Relaxed structures: CdPtF6

In CdPtF6, one Cd atom in 4 was replaced by In or Au. All runs used one cell of 32 atoms, in which the atoms and the lattice relaxed.

In substituting for Cd in CdPtF6 (R-3), 1 in 4, spin-polarized, relaxed in PBEsol:
{"group": "R-3", "cell": {"a": 10.418, "c": 14.517}, "sites": [["Cd", "9e", 0, 0.5, 0], ["F", "18f", 0.0019, 0.1523, 0.5783], ["F", "18f", 0.0021, 0.3462, 0.4245], ["F", "18f", 0.0163, 0.8338, 0.7535], ["F", "18f", 0.0179, 0.1745, 0.9163], ["In", "3a", 0, 0, 0], ["Pt", "3b", 0, 0, 0.5], ["Pt", "9d", 0, 0.5, 0.5]]}

Au substituting for Cd in CdPtF6 (R-3), 1 in 4, spin-polarized, relaxed in PBEsol (doubtful):
{"group": "R-3", "cell": {"a": 10.317, "c": 14.583}, "sites": [["Au", "3a", 0, 0, 0], ["Cd", "9e", 0, 0.5, 0], ["F", "18f", 0.0026, 0.154, 0.5779], ["F", "18f", 0.0046, 0.6529, 0.5798], ["F", "18f", 0.0083, 0.1828, 0.9091], ["F", "18f", 0.0157, 0.8362, 0.7551], ["Pt", "3b", 0, 0, 0.5], ["Pt", "9d", 0, 0.5, 0.5]]}
